Relaxed structures: LaRuGe

Superlattices of LaRuGe and LaFeGe were built with (100) interfaces. Each has n planes of Ru and then n of Fe, and n was varied. Each stands free: its atoms and lattice relaxed, so the two kinds of layer share one in-plane lattice. The two pure crystals are given unstrained, in the same structure.

LaRuGe (P4/nmm), relaxed in r2SCAN:
{"group": "P4/nmm", "origin": 2, "cell": {"a": 4.339, "c": 7.077}, "sites": [["Ge", "2c", 0.25, 0.25, 0.1806], ["La", "2c", 0.25, 0.25, 0.6926], ["Ru", "2a", 0.25, 0.75, 0]]}

LaRuGe (P4/nmm), relaxed in r2SCAN+rVV10:
{"group": "P4/nmm", "origin": 2, "cell": {"a": 4.323, "c": 7.011}, "sites": [["Ge", "2c", 0.25, 0.25, 0.1824], ["La", "2c", 0.25, 0.25, 0.6899], ["Ru", "2a", 0.25, 0.75, 0]]}

LaRuGe (P4/nmm), relaxed in HSE06:
{"group": "P4/nmm", "origin": 2, "cell": {"a": 4.325, "c": 7.104}, "sites": [["Ge", "2c", 0.25, 0.25, 0.1761], ["La", "2c", 0.25, 0.25, 0.6932], ["Ru", "2a", 0.25, 0.75, 0]]}

La2FeRuGe2 (P-4m2), 1 + 1 superlattice, relaxed in PBEsol:
{"group": "P-4m2", "cell": {"a": 4.221, "c": 6.955}, "sites": [["Fe", "1a", 0, 0, 0], ["Ge", "2g", 0, 0.5, 0.8195], ["La", "2g", 0, 0.5, 0.3105], ["Ru", "1b", 0.5, 0.5, 0]]}

La2FeRuGe2 (P-4m2), 1 + 1 superlattice, relaxed in r2SCAN+rVV10:
{"group": "P-4m2", "cell": {"a": 4.26, "c": 6.973}, "sites": [["Fe", "1a", 0, 0, 0], ["Ge", "2g", 0, 0.5, 0.8215], ["La", "2g", 0, 0.5, 0.3083], ["Ru", "1b", 0.5, 0.5, 0]]}

La2FeRuGe2 (P-4m2), 1 + 1 superlattice, relaxed in HSE06:
{"group": "P-4m2", "cell": {"a": 4.29, "c": 7.003}, "sites": [["Fe", "1a", 0, 0, 0], ["Ge", "2g", 0, 0.5, 0.8266], ["La", "2g", 0, 0.5, 0.3029], ["Ru", "1b", 0.5, 0.5, 0]]}

La2FeRuGe2 (P21/m), 2 + 2 superlattice, relaxed in PBEsol:
{"group": "P2_1/m", "cell": {"a": 6.946, "b": 4.22, "c": 8.443, "beta": 90.15}, "sites": [["Fe", "2e", 0.0033, 0.25, 0.1255], ["Ge", "2e", 0.1743, 0.75, 0.1169], ["Ge", "2e", 0.1836, 0.75, 0.634], ["La", "2e", 0.3097, 0.25, 0.8802], ["La", "2e", 0.3106, 0.25, 0.3704], ["Ru", "2e", 0.0033, 0.75, 0.375]]}

LaFeGe (P4/nmm), relaxed in PBEsol:
{"group": "P4/nmm", "origin": 2, "cell": {"a": 4.143, "c": 6.928}, "sites": [["Fe", "2a", 0.25, 0.75, 0], ["Ge", "2c", 0.25, 0.25, 0.1724], ["La", "2c", 0.25, 0.25, 0.6912]]}

LaFeGe (P4/nmm), relaxed in r2SCAN+rVV10:
{"group": "P4/nmm", "origin": 2, "cell": {"a": 4.18, "c": 6.954}, "sites": [["Fe", "2a", 0.25, 0.75, 0], ["Ge", "2c", 0.25, 0.25, 0.1705], ["La", "2c", 0.25, 0.25, 0.6938]]}

LaFeGe (P4/nmm), relaxed in HSE06:
{"group": "P4/nmm", "origin": 2, "cell": {"a": 4.214, "c": 6.991}, "sites": [["Fe", "2a", 0.25, 0.75, 0], ["Ge", "2c", 0.25, 0.25, 0.1643], ["La", "2c", 0.25, 0.25, 0.7013]]}
